Relaxed structures: Y3CuO

One point defect at a time was put into Y3CuO: O vacancy; Cu vacancy; Y-on-Cu antisite. The perfect cell has 30 atoms. Its lattice was held, and the atoms relaxed.

Y3CuO (Cmcm), relaxed in r2SCAN+rVV10:
{"group": "Cmcm", "cell": {"a": 3.587, "b": 12.013, "c": 9.353}, "sites": [["Cu", "4c", 0, 0.2489, 0.75], ["O", "4a", 0, 0, 0], ["Y", "4c", 0, 0.0656, 0.25], ["Y", "8f", 0, 0.3711, 0.0633]]}

A neutral O vacancy in Y3CuO (Cmcm), 30-atom cell, relaxed in r2SCAN:
{"group": "C2/m", "cell": {"a": 12.06, "b": 10.797, "c": 9.391, "beta": 90.0}, "sites": [["Cu", "4i", 0.2485, 0, 0.7529], ["Cu", "8j", 0.2476, 0.3327, 0.7476], ["O", "2c", 0, 0, 0.5], ["O", "4g", 0, 0.3348, 0], ["O", "4h", 0, 0.3342, 0.5], ["Y", "4i", 0.0704, 0, 0.2587], ["Y", "4i", 0.1284, 0.5, 0.5627], ["Y", "4i", 0.1286, 0.5, 0.9368], ["Y", "8j", 0.0653, 0.3328, 0.2502], ["Y", "8j", 0.1287, 0.1676, 0.5634], ["Y", "8j", 0.1315, 0.171, 0.9355]]}

A neutral O vacancy in Y3CuO (Cmcm), 30-atom cell, relaxed in PBEsol:
{"group": "C2/m", "cell": {"a": 11.893, "b": 10.685, "c": 9.268, "beta": 90.0}, "sites": [["Cu", "4i", 0.2483, 0, 0.7529], ["Cu", "8j", 0.2479, 0.3327, 0.748], ["O", "2c", 0, 0, 0.5], ["O", "4g", 0, 0.3344, 0], ["O", "4h", 0, 0.3341, 0.5], ["Y", "4i", 0.0692, 0, 0.2577], ["Y", "4i", 0.1292, 0.5, 0.9382], ["Y", "4i", 0.1294, 0.5, 0.5609], ["Y", "8j", 0.0639, 0.3329, 0.2501], ["Y", "8j", 0.1293, 0.1673, 0.5617], ["Y", "8j", 0.1325, 0.1709, 0.9373]]}

A neutral O vacancy in Y3CuO (Cmcm), 30-atom cell, relaxed in r2SCAN+rVV10:
{"group": "C2/m", "cell": {"a": 12.013, "b": 10.76, "c": 9.353, "beta": 90.0}, "sites": [["Cu", "4i", 0.2488, 0, 0.7528], ["Cu", "8j", 0.2479, 0.3327, 0.7476], ["O", "2c", 0, 0, 0.5], ["O", "4g", 0, 0.3349, 0], ["O", "4h", 0, 0.3341, 0.5], ["Y", "4i", 0.07, 0, 0.2581], ["Y", "4i", 0.1288, 0.5, 0.5623], ["Y", "4i", 0.129, 0.5, 0.9369], ["Y", "8j", 0.065, 0.3328, 0.2502], ["Y", "8j", 0.129, 0.1674, 0.5632], ["Y", "8j", 0.1318, 0.1709, 0.9358]]}

A neutral Cu vacancy in Y3CuO (Cmcm), 30-atom cell, relaxed in r2SCAN:
{"group": "Amm2", "cell": {"a": 9.391, "b": 10.797, "c": 12.06}, "sites": [["Cu", "2b", 0.5, 0, 0.5826], ["Cu", "4d", 0, 0.1656, 0.5859], ["Cu", "4e", 0.5, 0.1658, 0.0792], ["O", "4c", 0.2486, 0, 0.3328], ["O", "8f", 0.2498, 0.1688, 0.8328], ["Y", "2a", 0, 0, 0.4028], ["Y", "2b", 0.5, 0, 0.266], ["Y", "4c", 0.1854, 0, 0.7062], ["Y", "4c", 0.3168, 0, 0.958], ["Y", "4d", 0, 0.1664, 0.9025], ["Y", "4e", 0.5, 0.1671, 0.7665], ["Y", "8f", 0.1847, 0.1668, 0.2058], ["Y", "8f", 0.3135, 0.1664, 0.462]]}

A neutral Cu vacancy in Y3CuO (Cmcm), 30-atom cell, relaxed in PBEsol:
{"group": "Amm2", "cell": {"a": 9.268, "b": 10.685, "c": 11.893}, "sites": [["Cu", "2b", 0.5, 0, 0.5828], ["Cu", "4d", 0, 0.1649, 0.5852], ["Cu", "4e", 0.5, 0.1657, 0.0802], ["O", "4c", 0.2483, 0, 0.3329], ["O", "8f", 0.2499, 0.1685, 0.8328], ["Y", "2a", 0, 0, 0.401], ["Y", "2b", 0.5, 0, 0.2672], ["Y", "4c", 0.187, 0, 0.7055], ["Y", "4c", 0.3155, 0, 0.9593], ["Y", "4d", 0, 0.1658, 0.902], ["Y", "4e", 0.5, 0.1674, 0.7674], ["Y", "8f", 0.1854, 0.1667, 0.2045], ["Y", "8f", 0.3119, 0.1665, 0.4625]]}

A neutral Cu vacancy in Y3CuO (Cmcm), 30-atom cell, relaxed in r2SCAN+rVV10:
{"group": "Amm2", "cell": {"a": 9.353, "b": 10.76, "c": 12.013}, "sites": [["Cu", "2b", 0.5, 0, 0.5828], ["Cu", "4d", 0, 0.1652, 0.5857], ["Cu", "4e", 0.5, 0.1658, 0.0795], ["O", "4c", 0.2486, 0, 0.3329], ["O", "8f", 0.2499, 0.1688, 0.8328], ["Y", "2a", 0, 0, 0.4025], ["Y", "2b", 0.5, 0, 0.2662], ["Y", "4c", 0.1857, 0, 0.706], ["Y", "4c", 0.3166, 0, 0.9584], ["Y", "4d", 0, 0.1661, 0.9026], ["Y", "4e", 0.5, 0.1672, 0.7666], ["Y", "8f", 0.1845, 0.1666, 0.2052], ["Y", "8f", 0.3132, 0.1664, 0.4622]]}

A neutral Y-on-Cu antisite in Y3CuO (Cmcm), 30-atom cell, relaxed in r2SCAN:
{"group": "Amm2", "cell": {"a": 9.391, "b": 10.797, "c": 12.06}, "sites": [["Cu", "2b", 0.5, 0, 0.582], ["Cu", "4d", 0, 0.1846, 0.5842], ["Cu", "4e", 0.5, 0.1632, 0.0811], ["O", "4c", 0.2542, 0, 0.3409], ["O", "8f", 0.2537, 0.1638, 0.8291], ["Y", "2a", 0, 0, 0.0823], ["Y", "2a", 0, 0, 0.4004], ["Y", "2b", 0.5, 0, 0.2736], ["Y", "4c", 0.1848, 0, 0.6996], ["Y", "4c", 0.3116, 0, 0.9571], ["Y", "4d", 0, 0.1725, 0.884], ["Y", "4e", 0.5, 0.1663, 0.7685], ["Y", "8f", 0.2043, 0.1701, 0.2123], ["Y", "8f", 0.3136, 0.1691, 0.4664]]}

A neutral Y-on-Cu antisite in Y3CuO (Cmcm), 30-atom cell, relaxed in PBEsol:
{"group": "Amm2", "cell": {"a": 9.268, "b": 10.685, "c": 11.893}, "sites": [["Cu", "2b", 0.5, 0, 0.582], ["Cu", "4d", 0, 0.1832, 0.5842], ["Cu", "4e", 0.5, 0.162, 0.0818], ["O", "4c", 0.254, 0, 0.3411], ["O", "8f", 0.2535, 0.164, 0.8299], ["Y", "2a", 0, 0, 0.0816], ["Y", "2a", 0, 0, 0.3992], ["Y", "2b", 0.5, 0, 0.275], ["Y", "4c", 0.1856, 0, 0.6988], ["Y", "4c", 0.3099, 0, 0.9577], ["Y", "4d", 0, 0.1737, 0.8828], ["Y", "4e", 0.5, 0.1659, 0.7691], ["Y", "8f", 0.2044, 0.1694, 0.211], ["Y", "8f", 0.3119, 0.1691, 0.4669]]}

A neutral Y-on-Cu antisite in Y3CuO (Cmcm), 30-atom cell, relaxed in r2SCAN+rVV10:
{"group": "Amm2", "cell": {"a": 9.353, "b": 10.76, "c": 12.013}, "sites": [["Cu", "2b", 0.5, 0, 0.5822], ["Cu", "4d", 0, 0.1843, 0.584], ["Cu", "4e", 0.5, 0.163, 0.0813], ["O", "4c", 0.2539, 0, 0.3409], ["O", "8f", 0.2536, 0.1638, 0.8292], ["Y", "2a", 0, 0, 0.0823], ["Y", "2a", 0, 0, 0.4004], ["Y", "2b", 0.5, 0, 0.2737], ["Y", "4c", 0.1849, 0, 0.6994], ["Y", "4c", 0.3115, 0, 0.9573], ["Y", "4d", 0, 0.1726, 0.8839], ["Y", "4e", 0.5, 0.1663, 0.7685], ["Y", "8f", 0.2041, 0.17, 0.2119], ["Y", "8f", 0.3133, 0.1692, 0.4666]]}
